Computed properties of CrTiCN (R3m)

CrTiCN was built from VTiCN (R3m) by replacing V by Cr.

We optimised the atoms and lattice with plane-wave PBEsol in Quantum ESPRESSO, keeping the symmetry. We then ran SCAN (VASP) on the result. For comparison we relaxed it with the machine-learned potential PET-OMat-S and AM05 (VASP).

Computing times, on virtual CPUs of a shared server
Method | k-points | One run
PBEsol (Quantum ESPRESSO) | 14×14×14 | 3.7 min on 8 CPUs
AM05 (VASP) | 14×14×14 | not given
SCAN (VASP) | 14×14×14 | not given
PET-OMat-S | n/a | under 1 s on 1 CPU
One run is the wall time to compute the 4-atom cell from scratch, at fixed geometry with those k-points, plus any analysis of its bands, orbitals and charges, which differs between methods.

The density of states is a broadened average over interpolated bands, and can be 20% or more from the value at the Fermi level itself. The formation energy's elemental references include diamond-cubic C. The Fermi velocity is from interpolated bands, which at times puts it 10 to 20% too low. The spins were started parallel, and another order may lie lower.

The crystal is trigonal (R3m). Its primitive cell in extended XYZ format, in Å:
4
Lattice="-1.4854 2.5728 0 1.4854 2.5728 0 -1.4854 -0.8576 -4.7185" pbc="T T T"
C -1.485 2.573 -0.069
N 0 3.43 -2.346
Ti -1.485 2.573 -3.532
Cr 0 1.715 -1.132

Property | Method and value
Formation energy (eV/atom) | PBEsol gives −0.864, PET-OMat-S gives −0.747
Spin moment per atom (μB) | PBEsol gives 0.45, SCAN gives 0.61, AM05 gives 0.24
Volume per atom (Å³) | PBEsol gives 9.02, PET-OMat-S gives 9.41
Bulk modulus (GPa) | PET-OMat-S gives 217
Density of states at E_F (states/eV per atom) | PBEsol gives 0.66, SCAN gives 0.35, AM05 gives 0.77
Mean Fermi velocity (10⁵ m/s) | PBEsol gives 2.6, SCAN gives 4.0, AM05 gives 2.0

It has no band gap in PBEsol, and the states at the Fermi level are mainly Cr d. In VASP, PBEsol gives a spin moment per atom of 0.38 μB and a density of states at E_F of 0.75 states/eV per atom.

At 0 K, PET-OMat-S finds no imaginary vibration in a supercell of 32 atoms.